Relaxed structures: VS2O8

In VS2O8, one O atom in 24 (site 8 of 8) was replaced by N, F or Br. All runs used one cell of 33 atoms, in which the atoms and the lattice relaxed.

VS2O8 (R3), spin-polarized, relaxed in r2SCAN:
{"group": "R3", "cell": {"a": 8.233, "c": 22.052}, "sites": [["O", "9b", 0.0125, 0.1909, 0.5885], ["O", "9b", 0.0205, 0.817, 0.6939], ["O", "9b", 0.0562, 0.2059, 0.306], ["O", "9b", 0.0752, 0.2186, 0.1973], ["O", "9b", 0.0799, 0.5156, 0.5819], ["O", "9b", 0.1642, 0.7068, 0.0686], ["O", "9b", 0.1787, 0.7557, 0.4656], ["O", "9b", 0.184, 0.736, 0.764], ["S", "9b", 0.0096, 0.2834, 0.2507], ["S", "9b", 0.048, 0.6727, 0.4176], ["V", "3a", 0, 0, 0.1472], ["V", "3a", 0, 0, 0.3546], ["V", "3a", 0, 0, 0.6436]]}

N substituting for O (site 8 of 8) in VS2O8 (R3), 1 in 24, spin-polarized, relaxed in r2SCAN:
33
Lattice="4.1237 7.1526 -0.0344 -4.0895 7.1326 0.0801 -0.1111 -4.7386 7.3059" pbc="T T T"
V -0.004 4.726 0.474
O -0.985 10.796 0.475
O 1.47 9.996 0.618
N -0.435 8.187 0.722
S 2.913 4.32 1.707
O 1.475 4.767 1.665
O -0.828 5.986 1.745
O -0.67 3.366 1.75
S -1.833 2.459 1.868
O 2.587 8.23 1.886
S -1.102 7.419 1.981
O -2.473 7.766 2.021
O -0.268 12.497 2.062
O -1.163 10.366 2.856
O -2.614 2.962 3.064
O -0.267 7.836 3.131
V 0.019 9.574 4.12
O 2.446 6.658 4.337
O 0.195 1.788 4.418
O -2.835 6.15 4.529
O 2.539 1.947 5.149
O -3.921 4.03 5.148
O 1.138 8.551 5.211
S 1.65 7.12 5.409
S 1.099 2.1 5.463
S -2.959 5.145 5.516
O 0.952 3.592 5.814
O -1.671 4.455 5.818
O 0.494 6.318 5.757
O 0.554 -1.502 6.745
O -1.6 0.156 6.711
O 0.872 1.343 6.728
V -0.096 4.596 6.961

N substituting for O (site 8 of 8) in VS2O8 (R3), 1 in 24, spin-polarized, relaxed in PBE:
33
Lattice="4.2321 7.3374 -0.0323 -4.1604 7.2957 0.0751 -0.1187 -4.8559 7.3512" pbc="T T T"
V 0.001 4.846 0.452
O -0.95 11.037 0.486
O 1.533 10.2 0.586
N -0.417 8.402 0.735
S 2.964 4.408 1.723
O 1.495 4.797 1.66
O -0.732 6.162 1.75
O -0.763 3.547 1.76
S -1.866 2.54 1.861
O 2.77 8.511 1.893
O 3.828 5.508 2
S -1.08 7.594 1.985
O -2.481 7.875 1.988
O -1.152 10.625 2.904
O -2.691 2.998 3.069
O -0.288 8.047 3.168
V 0.048 9.814 4.158
O 2.519 6.9 4.345
O 0.311 1.807 4.399
O -2.925 6.212 4.516
O -3.961 4.07 5.228
O 2.628 2.056 5.263
O 1.152 8.759 5.257
S 1.703 7.316 5.439
S 1.155 2.15 5.5
S -3.01 5.235 5.553
O 0.928 3.658 5.837
O 0.558 6.478 5.779
O -1.69 4.581 5.864
O 0.56 -1.537 6.787
O -1.635 0.174 6.754
O 0.886 1.379 6.771
V -0.081 4.69 7.005

F substituting for O (site 8 of 8) in VS2O8 (R3), 1 in 24, spin-polarized, relaxed in r2SCAN:
33
Lattice="4.1422 7.2321 0.0444 -4.0919 7.2031 -0.0008 0.0235 -4.7899 7.4031" pbc="T T T"
V 0.05 4.773 0.473
F -0.499 8.046 0.645
O 1.477 10.031 0.662
O -1.077 10.554 0.66
O -0.637 3.471 1.581
O 1.572 4.898 1.708
S -1.798 2.505 1.801
S 2.941 4.335 1.834
O -0.831 6.056 1.838
O -0.112 12.496 1.791
O 2.787 8.395 1.883
S -1.135 7.453 2.067
O -2.471 7.887 2.05
O -2.483 3.015 3
O 2.915 3.459 3.045
O -0.215 8.041 3.032
V 0.087 9.721 4.2
O -2.651 6.052 4.372
O 0.264 1.829 4.562
O 2.585 6.582 4.586
O 1.313 8.579 5.241
O -3.772 4.039 5.256
O 2.596 1.928 5.354
S -2.808 5.168 5.47
S 1.17 2.142 5.604
S 1.838 7.243 5.592
O -1.521 4.503 5.868
O 0.558 6.418 5.881
O 1.03 3.61 6.006
O 0.753 -1.35 6.693
O -1.591 0.197 6.848
O 0.874 1.369 6.876
V 0.078 4.95 6.872

F substituting for O (site 8 of 8) in VS2O8 (R3), 1 in 24, spin-polarized, relaxed in PBE:
33
Lattice="4.1944 7.3893 0.0275 -4.1522 7.3649 -0.0332 0.0404 -4.9213 7.4853" pbc="T T T"
V 0.059 4.896 0.435
F -0.677 8.192 0.524
O 1.478 10.116 0.656
O -1.093 10.735 0.666
O -0.72 3.612 1.588
O 1.606 4.946 1.739
O -0.116 12.764 1.709
S -1.802 2.57 1.825
S 2.996 4.425 1.824
O -0.753 6.219 1.843
O -1.279 1.247 1.932
S -1.138 7.618 2.037
O -2.51 7.965 2.134
O -0.174 8.306 2.918
O -2.549 3.076 3.028
O 3.028 3.588 3.116
V 0.084 9.961 4.167
O -2.782 6.08 4.359
O 2.54 6.756 4.547
O 0.257 1.837 4.647
O 2.64 1.989 5.322
O 1.212 8.728 5.267
O -3.752 4.014 5.36
S -2.84 5.232 5.509
S 1.843 7.419 5.603
S 1.204 2.177 5.664
O -1.479 4.648 5.851
O 0.58 6.524 5.975
O 1.067 3.656 6.069
O 0.776 -1.446 6.774
O -1.595 0.241 6.85
V 0.106 5.055 6.908
O 1.011 1.38 6.958
